Monoclinic Ge2SnCl4F4 from first principles

This crystal was modelled from Ge2SnF8 (C2/m) by replacing 50% of the F by Cl in an ordered pattern.

VASP relaxed the cell in r2SCAN+rVV10, with PBE PAW potentials (F, Cl, Ge_d, Sn_d), a 520 eV cutoff, Gaussian smearing of 0.02 eV. That geometry also served for the hybrid HSE06 (VASP) and the hybrid HSEsol (VASP). A copy was also relaxed with rev-vdW-DF2 (Quantum ESPRESSO).

Computing times, on virtual CPUs of a shared Intel Xeon server
Method | k-points | One run
r2SCAN+rVV10 (VASP) | 5×5×6 | not given
rev-vdW-DF2 (Quantum ESPRESSO) | 5×5×6 | 3.5 min on 16 CPUs
rSCAN (VASP) | 5×5×6 | not given
HSEsol (VASP) | 3×3×3 | not given
HSE06 (VASP) | 3×3×3 | not given
HSE06+BSE (VASP) | 4×4×5 | not given
One run is the wall time to compute the 11-atom cell from scratch, at fixed geometry with those k-points, plus any analysis of its bands, orbitals and charges, which differs between methods. Semilocal runs correct the energies, forces and stresses of HSE06 (VASP) for a coarse k-mesh, and a single run's time leaves them out. The time of a method with +BSE in its name includes its semilocal bands and screening, but not the run whose gap it borrows.

HSEsol is HSE06's screened hybrid on PBEsol in place of PBE. The HSE06 k-mesh is coarse, which can put its gap about 0.05 eV off.

The crystal is monoclinic (C2/m). Its primitive cell in POSCAR format:
Ge2SnCl4F4
1.0
4.7229 -4.4088 0.2943
4.7229 4.4088 0.2943
-1.1268 0 5.3668
F Cl Ge Sn
4 4 2 1
Direct
0.1565 0.1565 0.7751
0.8435 0.8435 0.2249
0.3876 0.3876 0.0895
0.6124 0.6124 0.9105
0.9384 0.3197 0.2582
0.0616 0.6803 0.7418
0.6803 0.0616 0.7418
0.3197 0.9384 0.2582
0.3686 0.3686 0.7521
0.6314 0.6314 0.2479
0 0 0

Sn has 4 Cl at 2.41 and 2 F at 2.06 Å; Ge has 3 F at 1.83 to 2.34 Å.

Property | Method and value
Band gap (eV) | r2SCAN+rVV10 gives 2.56, HSE06 gives 3.23, rev-vdW-DF2 gives 2.10, HSEsol gives 3.13
Formation energy (eV/atom) | r2SCAN+rVV10 gives −1.719, rev-vdW-DF2 gives −1.630
Volume per atom (Å³) | r2SCAN+rVV10 gives 20.58, rev-vdW-DF2 gives 21.76
Harmonic-mean hole mass (m_e) | r2SCAN+rVV10 gives 0.76

In r2SCAN+rVV10 the gap is nearly direct; the valence edge is mainly Cl p and Ge s; the conduction edge is mainly Sn s and Cl p. Excitons were added by the Bethe-Salpeter equation (HSE06+BSE, in VASP), on r2SCAN bands moved rigidly to the gap of HSE06. In tests, such excitons' binding energies lay 10 to 90% above those of published calculations. The ions are held still. In a polar crystal their screening weakens the real binding, at times severalfold if it is well under 1 eV. In HSE06+BSE, the lowest direct exciton's binding energy is 0.94 eV. The binding energy counts from the smallest direct gap, and that exciton is dark or weak.

Its r2SCAN+rVV10 energy of mixing from Ge2SnF8 and Ge2SnCl8 in the C2/m structure is +7 meV/atom.